Relaxed structures: CuO

In CuO, every O atom was replaced by S or Se. Each began in the structure of CuO, and the atoms and the lattice relaxed within its symmetry.

CuSe (P42/mmc), unstable to distortion according to a learned potential, relaxed in PBE (VASP):
{"group": "P4_2/mmc", "cell": {"a": 3.706, "c": 6.311}, "sites": [["Cu", "2c", 0, 0.5, 0], ["Se", "2f", 0.5, 0.5, 0.25]]}
